NbRh2Hg (I4/mmm)

This crystal was built from NbRh2Zn (I4/mmm) by replacing Zn by Hg.

We optimised the atoms and lattice with plane-wave r2SCAN in our DFT code, keeping the symmetry. For comparison we relaxed it with the hybrid HSE06 (our DFT code), PBEsol (our DFT code) and the machine-learned potential SevenNet-l3i5.

Computing times, on virtual CPUs of a shared Intel Xeon server
Method | k-points | One run
r2SCAN (our DFT code) | 13×13×13 | 2.3 min on 1 CPU
r2SCAN (VASP) | 13×13×13 | not given
PBEsol (our DFT code) | 13×13×13 | 98 s on 1 CPU
r2SCAN+SOC (our DFT code) | 13×13×13 | 4.3 min on 2 CPUs
HSE12 (our DFT code) | 11×11×11 | 97 s on 8 CPUs
HSE06 (our DFT code) | 11×11×11 | 1.7 min on 8 CPUs
SevenNet-l3i5 | n/a | under 1 s on 1 CPU
One run is the wall time to compute the 4-atom cell from scratch, at fixed geometry with those k-points, plus any analysis of its bands, orbitals and charges, which differs between methods.

The Fermi velocity is from interpolated bands, which at times puts it 10 to 20% too low. HSE06 tends to make a metal's bands too wide and its moments too large, so a GGA is often nearer to measurement. The density of states is a broadened average over interpolated bands, and can be 20% or more from the value at the Fermi level itself.

data_NbRh2Hg
_symmetry_space_group_name_H-M 'I4/mmm'
_symmetry_Int_Tables_number 139
_cell_length_a 4.146
_cell_length_b 4.146
_cell_length_c 7.415
_cell_angle_alpha 90
_cell_angle_beta 90
_cell_angle_gamma 90
loop_
_atom_site_label
_atom_site_fract_x
_atom_site_fract_y
_atom_site_fract_z
Hg1 0 0 0.5
Nb1 0 0 0
Rh1 0 0.5 0.25

At 0 K, r2SCAN finds no imaginary vibration at the zone centre, though SevenNet-l3i5 finds it unstable, with imaginary vibration at the zone centre (down to 68i cm⁻¹).

Property | r2SCAN | HSE06 | PBEsol | SevenNet-l3i5
Formation energy (eV/atom) | −0.305 | −0.434 | −0.299 | −0.191
Volume per atom (Å³) | 15.93 | 15.73 | 15.62 | 16.52
Bulk modulus (GPa) | n/a | 226 | 228 | 189
Density of states at E_F (states/eV per atom) | 0.41 | 0.34 | 0.42 | n/a
Shear modulus (GPa) | n/a | 85 | 87 | 32
Debye temperature from elasticity (K) | n/a | 339 | 342 | 211
Highest phonon at Γ (cm⁻¹) | 184 | 192 | 189 | 166
Mean Fermi velocity (10⁵ m/s) | 5.8 | 6.9 | 5.6 | n/a

It has no band gap in r2SCAN, and the states at the Fermi level are mainly Rh d and Nb d. It has none in HSE12 or HSE06 either.